Relaxed structures: MoP

Films of MoP with (11-20) faces were cut to different thicknesses. Each has the bulk's composition, and bare surfaces. The in-plane lattice was held at the bulk's, and all atoms relaxed.

The (11-20) surface of MoP (P-6m2), 11.3 Å film, relaxed in PBE (GPAW):
14
Lattice="3.1959 0 0 0 5.6171 0 0 0 22.7242" pbc="T T F"
P 1.598 0.844 6.353
Mo 0 2.658 6.758
Mo 0 0.065 8.133
P 1.598 3.803 8.096
P 1.598 0.981 9.736
Mo 0 2.845 9.728
Mo 0 0.044 11.362
P 1.598 3.774 11.362
P 1.598 0.981 12.989
Mo 0 2.845 12.996
Mo 0 0.065 14.591
P 1.598 3.803 14.628
Mo 0 2.658 15.966
P 1.598 0.844 16.371
